Computed properties of Rh2GaAs (Pmc21)

This crystal was modelled from Rh2GeAs (Pmc21) by replacing Ge by Ga.

Method
The geometry is from r2SCAN (our DFT code, 500 eV cutoff) under symmetry constraints. Values from the hybrid HSE06 (our DFT code), PBEsol (our DFT code) and the machine-learned potential MACE-MPA-0 follow a separate relaxation.

Computing times, on virtual CPUs of a shared AMD EPYC server
Method | k-points | One run
r2SCAN (our DFT code) | 10×6×6 | 2.2 min on 1 CPU
r2SCAN (VASP) | 10×6×6 | not given
PBEsol (our DFT code) | 10×6×6 | 67 s on 1 CPU
r2SCAN+SOC (our DFT code) | 10×6×6 | 2.7 min on 2 CPUs
TM (VASP) | 10×6×6 | not given
HSE06 (our DFT code) | 8×5×5 | 85 s on 4 CPUs
HSE12 (our DFT code) | 8×5×5 | 94 s on 4 CPUs
MACE-MPA-0 | n/a | under 1 s on 1 CPU
One run is the wall time to compute the 8-atom cell from scratch, at fixed geometry with those k-points, plus any analysis of its bands, orbitals and charges, which differs between methods.

HSE06 tends to make a metal's bands too wide and its moments too large, so a GGA is often nearer to measurement. The density of states is a broadened average over interpolated bands, and can be 20% or more from the value at the Fermi level itself.

Structure
The crystal is orthorhombic (Pmc21). Its primitive cell in POSCAR format:
Rh2GaAs
1.0
3.4132 0 0
0 6.3234 0
0 0 5.6699
Ga As Rh
2 2 4
Direct
0 0.3247 0.697
0 0.6753 0.197
0.5 0.1836 0.311
0.5 0.8164 0.811
0 0.0381 0.9934
0 0.9619 0.4934
0.5 0.4509 0.996
0.5 0.5491 0.496

Properties
Property | r2SCAN | HSE06 | PBEsol | MACE-MPA-0
Formation energy (eV/atom) | −0.584 | −0.761 | −0.545 | −0.541
Volume per atom (Å³) | 15.30 | 15.11 | 14.96 | 15.83
Bulk modulus (GPa) | n/a | n/a | n/a | 136
Density of states at E_F (states/eV per atom) | 0.45 | 0.30 | 0.50 | n/a
Highest phonon at Γ (cm⁻¹) | n/a | n/a | 264 | 220

It has no band gap in r2SCAN. It has none in HSE06 or HSE12 either.

Stability
At 0 K, PBEsol finds no imaginary vibration at the zone centre.